Relaxed structures: Be2YTaSi2

Films of Be2YTaSi2 with (11-20) faces were cut to different thicknesses. Each has the bulk's composition, and bare surfaces. Indices refer to the conventional cell of the ordered crystal (P-3m1). The in-plane lattice was held at the bulk's, and all atoms relaxed.

The (11-20) surface of Be2YTaSi2 (P-3m1), 3.7 Å film, relaxed in PBEsol (Quantum ESPRESSO):
12
Lattice="7.3035 0 0 0 6.4211 0 0 0 14.8543" pbc="T T F"
Be 5.736 1.095 6.422
Si 1.641 1.186 6.41
Si 5.663 5.235 6.41
Be 1.568 5.326 6.422
Y 3.652 3.211 6.64
Ta 0 3.211 6.919
Ta 0 0 7.935
Y 3.652 0 8.215
Si 5.663 2.024 8.445
Be 1.568 2.116 8.432
Be 5.736 4.305 8.432
Si 1.641 4.397 8.445

The (11-20) surface of Be2YTaSi2 (P-3m1), 5.6 Å film, relaxed in PBEsol (Quantum ESPRESSO):
18
Lattice="7.3035 0 0 0 6.4211 0 0 0 16.7086" pbc="T T F"
Si 1.443 1.14 6.334
Si 5.86 5.281 6.334
Be 6.167 1.071 6.373
Be 1.137 5.35 6.373
Y 3.652 3.211 6.461
Ta 0 3.211 6.816
Ta 0 0 8.354
Y 3.652 0 8.354
Be 1.68 2.068 8.354
Si 5.583 2.087 8.354
Si 1.72 4.334 8.354
Be 5.623 4.353 8.354
Ta 0 3.211 9.893
Y 3.652 3.211 10.247
Be 6.167 1.071 10.336
Be 1.137 5.35 10.336
Si 1.443 1.14 10.374
Si 5.86 5.281 10.374

The (11-20) surface of Be2YTaSi2 (P-3m1), 7.4 Å film, relaxed in PBEsol (Quantum ESPRESSO):
24
Lattice="7.3035 0 0 0 6.4211 0 0 0 18.5629" pbc="T T F"
Si 1.385 1.138 6.347
Si 5.919 5.283 6.347
Be 6.251 1.043 6.391
Y 3.652 3.211 6.416
Be 1.053 5.378 6.391
Ta 0 3.211 6.873
Y 3.652 0 8.184
Si 5.535 2.098 8.309
Si 1.769 4.323 8.309
Be 1.683 2.1 8.351
Be 5.621 4.321 8.351
Ta 0 0 8.537
Ta 0 3.211 10.026
Be 5.621 1.11 10.212
Be 1.683 5.311 10.212
Si 1.769 1.112 10.254
Si 5.535 5.309 10.254
Y 3.652 3.211 10.379
Ta 0 0 11.689
Y 3.652 0 12.147
Si 5.919 2.073 12.216
Be 1.053 2.168 12.172
Si 1.385 4.348 12.216
Be 6.251 4.253 12.172
